Relaxed structures: Hg2Be4S3Se3

In Hg2Be4S3Se3, every Hg atom was replaced by Mg, Cd or Pb. Each began in the structure of Hg2Be4S3Se3, and the atoms and the lattice relaxed within its symmetry.

Hg2Be4S3Se3 (P3m1), relaxed in r2SCAN (our DFT code):
{"group": "P3m1", "cell": {"a": 3.755, "c": 18.975}, "sites": [["Be", "1a", 0, 0, 0.6752], ["Be", "1b", "1/3", "2/3", 0.5182], ["Be", "1c", "2/3", "1/3", 0.1678], ["Be", "1c", "2/3", "1/3", 0.8185], ["Hg", "1a", 0, 0, 0.3442], ["Hg", "1b", "1/3", "2/3", 0.9945], ["S", "1a", 0, 0, 0.7842], ["S", "1c", "2/3", "1/3", 0.276], ["S", "1c", "2/3", "1/3", 0.9264], ["Se", "1a", 0, 0, 0.48], ["Se", "1b", "1/3", "2/3", 0.1302], ["Se", "1b", "1/3", "2/3", 0.635]]}

Hg2Be4S3Se3 (P3m1), relaxed in vdW-DF3-opt2 (Quantum ESPRESSO):
{"group": "P3m1", "cell": {"a": 3.747, "c": 19.027}, "sites": [["Be", "1a", 0, 0, 0.6753], ["Be", "1b", "1/3", "2/3", 0.5186], ["Be", "1c", "2/3", "1/3", 0.1675], ["Be", "1c", "2/3", "1/3", 0.8177], ["Hg", "1a", 0, 0, 0.3449], ["Hg", "1b", "1/3", "2/3", 0.9946], ["S", "1a", 0, 0, 0.784], ["S", "1c", "2/3", "1/3", 0.2753], ["S", "1c", "2/3", "1/3", 0.9253], ["Se", "1a", 0, 0, 0.4809], ["Se", "1b", "1/3", "2/3", 0.1305], ["Se", "1b", "1/3", "2/3", 0.6353]]}

Hg2Be4S3Se3 (P3m1), relaxed in HISS+SOC (our DFT code):
{"group": "P3m1", "cell": {"a": 3.743, "c": 18.758}, "sites": [["Be", "1a", 0, 0, 0.6752], ["Be", "1b", "1/3", "2/3", 0.5173], ["Be", "1c", "2/3", "1/3", 0.1677], ["Be", "1c", "2/3", "1/3", 0.8193], ["Hg", "1a", 0, 0, 0.3427], ["Hg", "1b", "1/3", "2/3", 0.9938], ["S", "1a", 0, 0, 0.7851], ["S", "1c", "2/3", "1/3", 0.277], ["S", "1c", "2/3", "1/3", 0.9283], ["Se", "1a", 0, 0, 0.4788], ["Se", "1b", "1/3", "2/3", 0.1298], ["Se", "1b", "1/3", "2/3", 0.635]]}

Mg2Be4S3Se3 (P3m1), relaxed in PBEsol (our DFT code):
{"group": "P3m1", "cell": {"a": 3.696, "c": 18.485}, "sites": [["Be", "1a", 0, 0, 0.6755], ["Be", "1b", "1/3", "2/3", 0.5154], ["Be", "1c", "2/3", "1/3", 0.1688], ["Be", "1c", "2/3", "1/3", 0.8219], ["Mg", "1a", 0, 0, 0.3363], ["Mg", "1b", "1/3", "2/3", 0.9897], ["S", "1a", 0, 0, 0.788], ["S", "1c", "2/3", "1/3", 0.281], ["S", "1c", "2/3", "1/3", 0.9344], ["Se", "1a", 0, 0, 0.4752], ["Se", "1b", "1/3", "2/3", 0.1285], ["Se", "1b", "1/3", "2/3", 0.6354]]}

Mg2Be4S3Se3 (P3m1), relaxed in vdW-DF3-opt2 (Quantum ESPRESSO):
{"group": "P3m1", "cell": {"a": 3.715, "c": 18.545}, "sites": [["Be", "1a", 0, 0, 0.6757], ["Be", "1b", "1/3", "2/3", 0.5149], ["Be", "1c", "2/3", "1/3", 0.169], ["Be", "1c", "2/3", "1/3", 0.8225], ["Mg", "1a", 0, 0, 0.3358], ["Mg", "1b", "1/3", "2/3", 0.9896], ["S", "1a", 0, 0, 0.7883], ["S", "1c", "2/3", "1/3", 0.2813], ["S", "1c", "2/3", "1/3", 0.9351], ["Se", "1a", 0, 0, 0.4744], ["Se", "1b", "1/3", "2/3", 0.1283], ["Se", "1b", "1/3", "2/3", 0.6353]]}

Mg2Be4S3Se3 (P3m1), relaxed in HSE06 (our DFT code):
{"group": "P3m1", "cell": {"a": 3.712, "c": 18.506}, "sites": [["Be", "1a", 0, 0, 0.6755], ["Be", "1b", "1/3", "2/3", 0.515], ["Be", "1c", "2/3", "1/3", 0.169], ["Be", "1c", "2/3", "1/3", 0.8225], ["Mg", "1a", 0, 0, 0.3356], ["Mg", "1b", "1/3", "2/3", 0.9894], ["S", "1a", 0, 0, 0.7881], ["S", "1c", "2/3", "1/3", 0.2814], ["S", "1c", "2/3", "1/3", 0.9352], ["Se", "1a", 0, 0, 0.4746], ["Se", "1b", "1/3", "2/3", 0.1284], ["Se", "1b", "1/3", "2/3", 0.6352]]}

Mg2Be4S3Se3 (P3m1), relaxed in HISS+SOC (our DFT code):
{"group": "P3m1", "cell": {"a": 3.705, "c": 18.464}, "sites": [["Be", "1a", 0, 0, 0.6756], ["Be", "1b", "1/3", "2/3", 0.5149], ["Be", "1c", "2/3", "1/3", 0.169], ["Be", "1c", "2/3", "1/3", 0.8227], ["Mg", "1a", 0, 0, 0.3355], ["Mg", "1b", "1/3", "2/3", 0.9894], ["S", "1a", 0, 0, 0.7882], ["S", "1c", "2/3", "1/3", 0.2815], ["S", "1c", "2/3", "1/3", 0.9354], ["Se", "1a", 0, 0, 0.4744], ["Se", "1b", "1/3", "2/3", 0.1283], ["Se", "1b", "1/3", "2/3", 0.6352]]}

Cd2Be4S3Se3 (P3m1), relaxed in PBEsol (our DFT code):
{"group": "P3m1", "cell": {"a": 3.728, "c": 18.727}, "sites": [["Be", "1a", 0, 0, 0.6753], ["Be", "1b", "1/3", "2/3", 0.5175], ["Be", "1c", "2/3", "1/3", 0.168], ["Be", "1c", "2/3", "1/3", 0.8191], ["Cd", "1a", 0, 0, 0.341], ["Cd", "1b", "1/3", "2/3", 0.992], ["S", "1a", 0, 0, 0.7859], ["S", "1c", "2/3", "1/3", 0.2778], ["S", "1c", "2/3", "1/3", 0.9289], ["Se", "1a", 0, 0, 0.479], ["Se", "1b", "1/3", "2/3", 0.1299], ["Se", "1b", "1/3", "2/3", 0.6357]]}

Cd2Be4S3Se3 (P3m1), relaxed in vdW-DF3-opt2 (Quantum ESPRESSO):
{"group": "P3m1", "cell": {"a": 3.749, "c": 18.896}, "sites": [["Be", "1a", 0, 0, 0.6755], ["Be", "1b", "1/3", "2/3", 0.518], ["Be", "1c", "2/3", "1/3", 0.1681], ["Be", "1c", "2/3", "1/3", 0.8189], ["Cd", "1a", 0, 0, 0.3415], ["Cd", "1b", "1/3", "2/3", 0.9921], ["S", "1a", 0, 0, 0.7854], ["S", "1c", "2/3", "1/3", 0.2772], ["S", "1c", "2/3", "1/3", 0.928], ["Se", "1a", 0, 0, 0.4795], ["Se", "1b", "1/3", "2/3", 0.13], ["Se", "1b", "1/3", "2/3", 0.6358]]}

Cd2Be4S3Se3 (P3m1), relaxed in HSE06 (our DFT code):
{"group": "P3m1", "cell": {"a": 3.753, "c": 18.834}, "sites": [["Be", "1a", 0, 0, 0.6754], ["Be", "1b", "1/3", "2/3", 0.5181], ["Be", "1c", "2/3", "1/3", 0.1683], ["Be", "1c", "2/3", "1/3", 0.8191], ["Cd", "1a", 0, 0, 0.3408], ["Cd", "1b", "1/3", "2/3", 0.9915], ["S", "1a", 0, 0, 0.7855], ["S", "1c", "2/3", "1/3", 0.2777], ["S", "1c", "2/3", "1/3", 0.9285], ["Se", "1a", 0, 0, 0.4793], ["Se", "1b", "1/3", "2/3", 0.1299], ["Se", "1b", "1/3", "2/3", 0.6358]]}

Cd2Be4S3Se3 (P3m1), relaxed in HISS+SOC (our DFT code):
{"group": "P3m1", "cell": {"a": 3.745, "c": 18.759}, "sites": [["Be", "1a", 0, 0, 0.6755], ["Be", "1b", "1/3", "2/3", 0.5177], ["Be", "1c", "2/3", "1/3", 0.1683], ["Be", "1c", "2/3", "1/3", 0.8196], ["Cd", "1a", 0, 0, 0.3404], ["Cd", "1b", "1/3", "2/3", 0.9915], ["S", "1a", 0, 0, 0.7857], ["S", "1c", "2/3", "1/3", 0.278], ["S", "1c", "2/3", "1/3", 0.9292], ["Se", "1a", 0, 0, 0.4787], ["Se", "1b", "1/3", "2/3", 0.1297], ["Se", "1b", "1/3", "2/3", 0.6357]]}

Pb2Be4S3Se3 (P3m1), unstable to distortion according to a learned potential, relaxed in PBEsol (our DFT code):
{"group": "P3m1", "cell": {"a": 3.665, "c": 21.283}, "sites": [["Be", "1a", 0, 0, 0.6774], ["Be", "1b", "1/3", "2/3", 0.5373], ["Be", "1c", "2/3", "1/3", 0.1686], ["Be", "1c", "2/3", "1/3", 0.8036], ["Pb", "1a", 0, 0, 0.346], ["Pb", "1b", "1/3", "2/3", 0.9814], ["S", "1a", 0, 0, 0.7775], ["S", "1c", "2/3", "1/3", 0.2696], ["S", "1c", "2/3", "1/3", 0.9036], ["Se", "1a", 0, 0, 0.503], ["Se", "1b", "1/3", "2/3", 0.1378], ["Se", "1b", "1/3", "2/3", 0.6441]]}

Pb2Be4S3Se3 (P3m1), unstable to distortion according to a learned potential, relaxed in vdW-DF3-opt2 (Quantum ESPRESSO):
{"group": "P3m1", "cell": {"a": 3.686, "c": 21.419}, "sites": [["Be", "1a", 0, 0, 0.6777], ["Be", "1b", "1/3", "2/3", 0.5375], ["Be", "1c", "2/3", "1/3", 0.1685], ["Be", "1c", "2/3", "1/3", 0.8039], ["Pb", "1a", 0, 0, 0.3459], ["Pb", "1b", "1/3", "2/3", 0.9816], ["S", "1a", 0, 0, 0.7775], ["S", "1c", "2/3", "1/3", 0.2694], ["S", "1c", "2/3", "1/3", 0.9037], ["Se", "1a", 0, 0, 0.5027], ["Se", "1b", "1/3", "2/3", 0.1375], ["Se", "1b", "1/3", "2/3", 0.6442]]}

Pb2Be4S3Se3 (P3m1), unstable to distortion according to a learned potential, relaxed in HSE06 (our DFT code):
{"group": "P3m1", "cell": {"a": 3.697, "c": 21.406}, "sites": [["Be", "1a", 0, 0, 0.6767], ["Be", "1b", "1/3", "2/3", 0.5368], ["Be", "1c", "2/3", "1/3", 0.1688], ["Be", "1c", "2/3", "1/3", 0.8026], ["Pb", "1a", 0, 0, 0.3454], ["Pb", "1b", "1/3", "2/3", 0.9797], ["S", "1a", 0, 0, 0.7779], ["S", "1c", "2/3", "1/3", 0.2705], ["S", "1c", "2/3", "1/3", 0.9043], ["Se", "1a", 0, 0, 0.5041], ["Se", "1b", "1/3", "2/3", 0.1382], ["Se", "1b", "1/3", "2/3", 0.6449]]}

Pb2Be4S3Se3 (P3m1), unstable to distortion according to a learned potential, relaxed in HISS+SOC (our DFT code):
{"group": "P3m1", "cell": {"a": 3.68, "c": 21.458}, "sites": [["Be", "1a", 0, 0, 0.6767], ["Be", "1b", "1/3", "2/3", 0.5369], ["Be", "1c", "2/3", "1/3", 0.1686], ["Be", "1c", "2/3", "1/3", 0.8024], ["Pb", "1a", 0, 0, 0.3445], ["Pb", "1b", "1/3", "2/3", 0.9787], ["S", "1a", 0, 0, 0.7782], ["S", "1c", "2/3", "1/3", 0.2709], ["S", "1c", "2/3", "1/3", 0.9044], ["Se", "1a", 0, 0, 0.5048], ["Se", "1b", "1/3", "2/3", 0.1388], ["Se", "1b", "1/3", "2/3", 0.6454]]}

Pb2Be4S3Se3 (P3m1), held on the lattice of Hg2Be4S3Se3, relaxed in r2SCAN (our DFT code):
{"group": "P3m1", "cell": {"a": 3.755, "c": 18.971}, "sites": [["Be", "1a", 0, 0, 0.673], ["Be", "1b", "1/3", "2/3", 0.5312], ["Be", "1c", "2/3", "1/3", 0.1649], ["Be", "1c", "2/3", "1/3", 0.8009], ["Pb", "1a", 0, 0, 0.3494], ["Pb", "1b", "1/3", "2/3", 0.9857], ["S", "1a", 0, 0, 0.7799], ["S", "1c", "2/3", "1/3", 0.2704], ["S", "1c", "2/3", "1/3", 0.9071], ["Se", "1a", 0, 0, 0.5031], ["Se", "1b", "1/3", "2/3", 0.1396], ["Se", "1b", "1/3", "2/3", 0.6448]]}

Pb2Be4S3Se3 (P3m1), held on the lattice of Hg2Be4S3Se3, relaxed in PBEsol (our DFT code):
{"group": "P3m1", "cell": {"a": 3.731, "c": 18.805}, "sites": [["Be", "1a", 0, 0, 0.6725], ["Be", "1b", "1/3", "2/3", 0.531], ["Be", "1c", "2/3", "1/3", 0.1639], ["Be", "1c", "2/3", "1/3", 0.7999], ["Pb", "1a", 0, 0, 0.3502], ["Pb", "1b", "1/3", "2/3", 0.9864], ["S", "1a", 0, 0, 0.7801], ["S", "1c", "2/3", "1/3", 0.27], ["S", "1c", "2/3", "1/3", 0.9066], ["Se", "1a", 0, 0, 0.5039], ["Se", "1b", "1/3", "2/3", 0.1405], ["Se", "1b", "1/3", "2/3", 0.6452]]}

Pb2Be4S3Se3 (P3m1), held on the lattice of Hg2Be4S3Se3, relaxed in vdW-DF3-opt2 (Quantum ESPRESSO):
{"group": "P3m1", "cell": {"a": 3.748, "c": 19.021}, "sites": [["Be", "1a", 0, 0, 0.6731], ["Be", "1b", "1/3", "2/3", 0.5311], ["Be", "1c", "2/3", "1/3", 0.1646], ["Be", "1c", "2/3", "1/3", 0.8008], ["Pb", "1a", 0, 0, 0.3499], ["Pb", "1b", "1/3", "2/3", 0.9863], ["S", "1a", 0, 0, 0.78], ["S", "1c", "2/3", "1/3", 0.2699], ["S", "1c", "2/3", "1/3", 0.9067], ["Se", "1a", 0, 0, 0.503], ["Se", "1b", "1/3", "2/3", 0.1398], ["Se", "1b", "1/3", "2/3", 0.6448]]}

Pb2Be4S3Se3 (P3m1), held on the lattice of Hg2Be4S3Se3, relaxed in HSE06 (our DFT code):
{"group": "P3m1", "cell": {"a": 3.754, "c": 18.881}, "sites": [["Be", "1a", 0, 0, 0.6726], ["Be", "1b", "1/3", "2/3", 0.5316], ["Be", "1c", "2/3", "1/3", 0.1648], ["Be", "1c", "2/3", "1/3", 0.8001], ["Pb", "1a", 0, 0, 0.3493], ["Pb", "1b", "1/3", "2/3", 0.985], ["S", "1a", 0, 0, 0.7799], ["S", "1c", "2/3", "1/3", 0.2707], ["S", "1c", "2/3", "1/3", 0.9068], ["Se", "1a", 0, 0, 0.5039], ["Se", "1b", "1/3", "2/3", 0.1399], ["Se", "1b", "1/3", "2/3", 0.6453]]}

Pb2Be4S3Se3 (P3m1), held on the lattice of Hg2Be4S3Se3, relaxed in HISS+SOC (our DFT code):
{"group": "P3m1", "cell": {"a": 3.744, "c": 18.755}, "sites": [["Be", "1a", 0, 0, 0.6725], ["Be", "1b", "1/3", "2/3", 0.5312], ["Be", "1c", "2/3", "1/3", 0.1645], ["Be", "1c", "2/3", "1/3", 0.8002], ["Pb", "1a", 0, 0, 0.3487], ["Pb", "1b", "1/3", "2/3", 0.9847], ["S", "1a", 0, 0, 0.7803], ["S", "1c", "2/3", "1/3", 0.2709], ["S", "1c", "2/3", "1/3", 0.9073], ["Se", "1a", 0, 0, 0.504], ["Se", "1b", "1/3", "2/3", 0.1403], ["Se", "1b", "1/3", "2/3", 0.6454]]}
